Relaxed structures from a DFT study of Cd on Ga's site in GaAs (F-43m)

They can include metastable forms, forms that only their symmetry keeps from distorting, and reference structures, such as a clean host or a free molecule. Many lattices were held, and may come from another functional.

A supercell with the defect (32 As, 1 Cd and 31 Ga atoms, charge -1), relaxed in r2SCAN:
64
Lattice="0 11.3437 0 -11.3437 0 0 0 0 11.3437" pbc="T T T"
Ga -5.672 -0.001 0.001
Cd 0 0 0
Ga -8.496 2.847 0.028
Ga -5.672 5.671 0.001
Ga 0 5.671 0
Ga -2.848 8.495 0.028
As -4.245 1.416 1.416
As -1.415 4.245 1.415
As -7.074 4.27 1.42
As -9.927 7.099 1.415
As -4.269 7.075 1.42
As -7.098 9.928 1.415
As -9.858 1.486 1.485
As -1.485 9.859 1.485
Ga -8.496 0.027 2.849
Ga -11.317 2.847 2.849
Ga -5.668 2.831 2.833
Ga -8.512 5.676 2.833
Ga -2.832 5.667 2.832
Ga -5.676 8.511 2.832
Ga -0.028 8.495 2.848
Ga -2.848 11.316 2.849
As -1.415 1.416 4.245
As -9.927 9.928 4.245
As -7.073 1.421 4.269
As -9.923 4.27 4.269
As -4.252 4.253 4.252
As -7.091 7.092 4.252
As -1.42 7.075 4.269
As -4.269 9.924 4.269
Ga -5.672 -0.001 5.672
Ga 0 0 5.672
Ga -8.512 2.831 5.677
Ga -2.833 2.831 5.668
Ga -5.672 5.671 5.672
Ga -0.001 5.671 5.672
Ga -8.512 8.511 5.668
Ga -2.832 8.511 5.676
As -9.927 1.416 7.098
As -4.269 1.421 7.074
As -7.091 4.253 7.091
As -1.42 4.27 7.074
As -9.923 7.074 7.073
As -4.252 7.092 7.091
As -7.074 9.924 7.074
As -1.415 9.928 7.098
Ga -2.849 0.027 8.496
Ga -5.676 2.831 8.512
Ga -0.028 2.847 8.496
Ga -8.512 5.667 8.512
Ga -2.833 5.676 8.512
Ga -11.317 8.495 8.496
Ga -5.668 8.511 8.512
Ga -8.496 11.316 8.496
As -7.098 1.416 9.927
As -1.485 1.486 9.858
As -9.927 4.245 9.927
As -4.269 4.27 9.923
As -7.074 7.074 9.923
As -1.415 7.099 9.927
As -9.858 9.859 9.858
As -4.244 9.928 9.927
Ga -2.849 2.847 11.317
Ga -8.496 8.495 11.317

A supercell with the defect (108 As, 1 Cd and 107 Ga atoms, charge -1), relaxed in r2SCAN:
216
Lattice="0 17.0155 0 -17.0155 0 0 0 0 17.0155" pbc="T T T"
Ga -11.353 0 0
Ga -5.662 0.001 -0.001
Cd -0.001 -0.001 0.001
Ga -8.508 2.835 0
Ga -14.165 2.85 0.03
Ga -11.33 5.685 0.003
Ga 0 5.663 0
Ga -14.18 8.508 0
Ga -8.508 8.508 0.001
Ga -2.835 8.508 0
Ga -5.685 11.33 0.002
Ga 0.001 11.353 -0.001
Ga -8.507 14.18 0
Ga -2.851 14.165 0.028
As -9.928 1.417 1.418
As -4.243 1.417 1.416
As -1.416 4.242 1.416
As -12.737 4.279 1.42
As -7.09 4.254 1.419
As -15.598 7.088 1.418
As -9.918 7.098 1.422
As -4.254 7.09 1.419
As -12.761 9.926 1.419
As -7.097 9.918 1.421
As -1.417 9.928 1.417
As -4.279 12.737 1.419
As -15.599 12.773 1.415
As -9.926 12.761 1.419
As -12.773 15.599 1.416
As -7.088 15.598 1.417
As -15.528 1.488 1.49
As -1.49 15.525 1.49
Ga -8.507 0 2.835
Ga -11.341 2.84 2.839
Ga -5.664 2.829 2.828
Ga -14.176 5.674 2.839
Ga -8.505 5.672 2.837
Ga -2.828 5.665 2.828
Ga -11.344 8.51 2.837
Ga -5.671 8.506 2.837
Ga 0 8.508 2.835
Ga -8.509 11.345 2.837
Ga -2.838 11.342 2.838
Ga -14.186 11.351 2.828
Ga -11.351 14.187 2.828
Ga -5.673 14.177 2.838
Ga -14.163 0.031 2.852
Ga -16.985 2.853 2.852
Ga -0.028 14.165 2.851
Ga -2.851 16.987 2.851
As -1.415 1.417 4.243
As -15.599 15.6 4.243
As -12.736 1.42 4.28
As -7.089 1.419 4.254
As -15.595 4.279 4.28
As -9.922 4.257 4.257
As -4.251 4.251 4.251
As -12.759 7.093 4.257
As -7.089 7.089 4.255
As -1.419 7.089 4.254
As -15.596 9.926 4.254
As -9.926 9.927 4.255
As -4.256 9.923 4.256
As -1.419 12.737 4.279
As -12.764 12.764 4.251
As -7.093 12.759 4.256
As -9.926 15.597 4.254
As -4.279 15.596 4.279
Ga -11.329 0.002 5.686
Ga 0.001 0.001 5.662
Ga -14.176 2.84 5.675
Ga -8.505 2.837 5.671
Ga -2.828 2.829 5.664
Ga -17.013 5.686 5.686
Ga -11.343 5.673 5.673
Ga -5.669 5.669 5.669
Ga -14.178 8.51 5.671
Ga -8.507 8.508 5.671
Ga -2.837 8.506 5.671
Ga -11.346 11.347 5.669
Ga -5.672 11.344 5.672
Ga -0.002 11.33 5.685
Ga -14.186 14.187 5.664
Ga -8.509 14.179 5.671
Ga -2.838 14.177 5.673
Ga -5.685 17.013 5.685
As -15.598 1.418 7.089
As -9.918 1.422 7.098
As -4.254 1.419 7.089
As -12.759 4.257 7.094
As -7.089 4.255 7.089
As -1.419 4.254 7.09
As -15.594 7.098 7.098
As -9.925 7.091 7.091
As -4.255 7.089 7.089
As -12.76 9.927 7.089
As -7.09 9.925 7.09
As -1.421 9.918 7.097
As -15.596 12.761 7.089
As -9.926 12.76 7.089
As -4.256 12.759 7.093
As -12.761 15.597 7.09
As -7.097 15.594 7.097
As -1.417 15.598 7.088
Ga -14.18 0 8.508
Ga -8.508 -0.001 8.508
Ga -2.835 0 8.507
Ga -11.345 2.837 8.511
Ga -5.671 2.837 8.505
Ga 0 2.835 8.508
Ga -14.179 5.671 8.511
Ga -8.508 5.671 8.508
Ga -2.837 5.672 8.505
Ga -11.344 8.508 8.508
Ga -5.671 8.508 8.507
Ga -0.001 8.508 8.508
Ga -14.178 11.344 8.505
Ga -8.507 11.344 8.507
Ga -2.837 11.345 8.509
Ga -11.344 14.179 8.505
Ga -5.671 14.179 8.509
Ga 0 14.18 8.507
As -12.762 1.418 9.927
As -7.098 1.422 9.918
As -1.418 1.417 9.928
As -15.597 4.254 9.927
As -9.927 4.255 9.927
As -4.257 4.257 9.922
As -12.761 7.088 9.927
As -7.091 7.091 9.925
As -1.422 7.098 9.918
As -15.594 9.917 9.918
As -9.925 9.925 9.925
As -4.255 9.927 9.926
As -12.759 12.758 9.922
As -7.089 12.76 9.926
As -1.419 12.761 9.926
As -15.598 15.597 9.928
As -9.918 15.594 9.918
As -4.254 15.597 9.926
Ga -5.686 0.002 11.329
Ga -8.511 2.837 11.345
Ga -2.839 2.84 11.341
Ga -11.347 5.668 11.347
Ga -5.673 5.673 11.343
Ga -0.003 5.685 11.33
Ga -14.179 8.505 11.345
Ga -8.508 8.508 11.344
Ga -2.837 8.51 11.344
Ga -17.013 11.33 11.329
Ga -11.343 11.343 11.343
Ga -5.669 11.347 11.346
Ga -14.176 14.176 11.341
Ga -8.505 14.179 11.344
Ga -11.33 17.013 11.33
Ga 0 0 11.353
Ga -14.187 2.828 11.352
Ga -2.828 14.187 11.351
As -4.28 1.42 12.736
As -1.42 4.279 12.737
As -15.595 12.735 12.736
As -12.737 15.595 12.737
As -15.601 1.415 12.774
As -9.927 1.418 12.762
As -12.765 4.25 12.765
As -7.094 4.257 12.759
As -15.597 7.088 12.762
As -9.927 7.088 12.761
As -4.257 7.093 12.759
As -12.759 9.921 12.759
As -7.089 9.927 12.76
As -1.419 9.926 12.761
As -9.922 12.758 12.759
As -4.251 12.764 12.764
As -7.09 15.597 12.761
As -1.416 15.599 12.773
Ga -8.508 0 14.18
Ga -2.852 0.031 14.163
Ga -11.352 2.828 14.188
Ga -5.675 2.84 14.176
Ga -0.03 2.85 14.165
Ga -14.188 5.663 14.188
Ga -8.511 5.671 14.179
Ga -2.839 5.674 14.176
Ga -11.345 8.505 14.179
Ga -5.671 8.51 14.178
Ga 0 8.508 14.18
Ga -14.176 11.341 14.176
Ga -8.505 11.344 14.178
Ga -2.828 11.351 14.186
Ga -16.985 14.164 14.163
Ga -11.341 14.176 14.176
Ga -5.664 14.187 14.186
Ga -14.165 16.985 14.165
As -1.49 1.488 15.528
As -15.527 15.526 15.527
As -12.774 1.415 15.601
As -7.089 1.418 15.598
As -15.601 4.242 15.601
As -9.927 4.254 15.597
As -4.28 4.279 15.595
As -12.762 7.088 15.597
As -7.098 7.098 15.594
As -1.418 7.088 15.598
As -15.598 9.927 15.598
As -9.918 9.917 15.594
As -4.254 9.926 15.596
As -12.736 12.735 15.595
As -7.089 12.761 15.596
As -1.415 12.773 15.599
As -9.928 15.597 15.598
As -4.243 15.6 15.599
Ga -2.852 2.852 16.985
Ga -5.686 5.686 17.013
Ga -11.329 11.33 17.013
Ga -14.163 14.164 16.984

A supercell with the defect (32 As, 1 Cd and 31 Ga atoms, charge -1), relaxed in HSE06 with r2SCAN's correction to the forces for the k-mesh:
64
Lattice="0 11.3332 0 -11.3332 0 0 0 0 11.3332" pbc="T T T"
Ga -5.667 0 0
Cd 0 0 0
Ga -8.487 2.846 0.027
Ga -5.667 5.666 0
Ga 0 5.666 0
Ga -2.846 8.487 0.027
As -4.241 1.415 1.415
As -1.415 4.242 1.415
As -7.067 4.266 1.419
As -9.918 7.092 1.415
As -4.266 7.067 1.419
As -7.091 9.919 1.415
As -9.847 1.486 1.485
As -1.485 9.848 1.485
Ga -8.488 0.026 2.846
Ga -11.307 2.845 2.846
Ga -5.663 2.829 2.83
Ga -8.504 5.67 2.83
Ga -2.83 5.662 2.83
Ga -5.671 8.503 2.83
Ga -0.027 8.487 2.846
Ga -2.846 11.306 2.847
As -1.415 1.415 4.241
As -4.248 4.249 4.248
As -7.085 7.085 4.248
As -9.918 9.919 4.241
As -7.067 1.419 4.265
As -9.914 4.266 4.265
As -1.419 7.067 4.266
As -4.266 9.914 4.266
Ga -5.667 0 5.667
Ga 0 0 5.667
Ga -8.504 2.829 5.671
Ga -2.83 2.829 5.663
Ga -5.667 5.666 5.667
Ga 0 5.666 5.667
Ga -8.504 8.503 5.663
Ga -2.83 8.503 5.671
As -9.918 1.415 7.091
As -4.265 1.419 7.067
As -7.084 4.249 7.084
As -1.419 4.266 7.067
As -9.914 7.068 7.067
As -4.248 7.085 7.085
As -7.067 9.914 7.067
As -1.415 9.919 7.091
Ga -2.846 0.026 8.488
Ga -5.671 2.829 8.504
Ga -0.027 2.846 8.487
Ga -8.504 5.662 8.504
Ga -2.83 5.671 8.504
Ga -11.307 8.487 8.488
Ga -5.663 8.503 8.504
Ga -8.487 11.306 8.487
As -1.485 1.486 9.847
As -9.847 9.848 9.847
As -7.091 1.415 9.918
As -9.918 4.242 9.918
As -4.265 4.266 9.914
As -7.067 7.068 9.914
As -1.414 7.092 9.918
As -4.241 9.919 9.918
Ga -2.846 2.845 11.307
Ga -8.488 8.487 11.307

A supercell with the defect (32 As, 1 Cd and 31 Ga atoms, charge -1), relaxed in PBEsol with r2SCAN's correction to the forces for the k-mesh:
64
Lattice="0 11.3667 0 -11.3667 0 0 0 0 11.3667" pbc="T T T"
Ga -5.683 0 0
Cd 0 0 0
Ga -8.515 2.852 0.028
Ga -5.684 5.683 0.001
Ga 0 5.683 0
Ga -2.852 8.514 0.027
As -4.252 1.42 1.418
As -7.089 4.278 1.423
As -1.418 4.253 1.418
As -9.947 7.114 1.418
As -4.277 7.09 1.423
As -7.113 9.948 1.418
As -9.888 1.479 1.479
As -1.478 9.888 1.478
Ga -5.679 2.837 2.838
Ga -8.53 5.687 2.838
Ga -2.838 5.679 2.838
Ga -5.688 8.529 2.838
Ga -8.514 0.027 2.853
Ga -11.34 2.853 2.853
Ga -0.027 8.514 2.853
Ga -2.853 11.339 2.853
As -7.089 1.424 4.278
As -1.418 1.42 4.252
As -9.943 4.278 4.277
As -4.26 4.262 4.26
As -7.105 7.107 4.26
As -1.423 7.09 4.276
As -9.947 9.948 4.252
As -4.277 9.944 4.277
Ga -5.684 -0.001 5.684
Ga 0 0 5.683
Ga -8.53 2.837 5.689
Ga -2.838 2.837 5.679
Ga -5.684 5.683 5.684
Ga -0.001 5.683 5.684
Ga -8.53 8.529 5.68
Ga -2.838 8.529 5.688
As -9.948 1.419 7.114
As -4.277 1.424 7.089
As -7.106 4.261 7.106
As -1.423 4.278 7.089
As -9.943 7.089 7.089
As -4.26 7.107 7.105
As -7.089 9.944 7.089
As -1.418 9.949 7.113
Ga -2.853 0.027 8.514
Ga -5.689 2.837 8.53
Ga -0.028 2.852 8.515
Ga -8.53 5.678 8.53
Ga -2.838 5.687 8.529
Ga -11.34 8.513 8.514
Ga -5.679 8.529 8.53
Ga -8.515 11.339 8.515
As -7.114 1.419 9.948
As -1.48 1.479 9.888
As -9.948 4.252 9.948
As -4.277 4.278 9.943
As -7.089 7.089 9.943
As -1.418 7.114 9.947
As -9.888 9.887 9.888
As -4.252 9.948 9.947
Ga -2.853 2.853 11.34
Ga -8.514 8.513 11.34
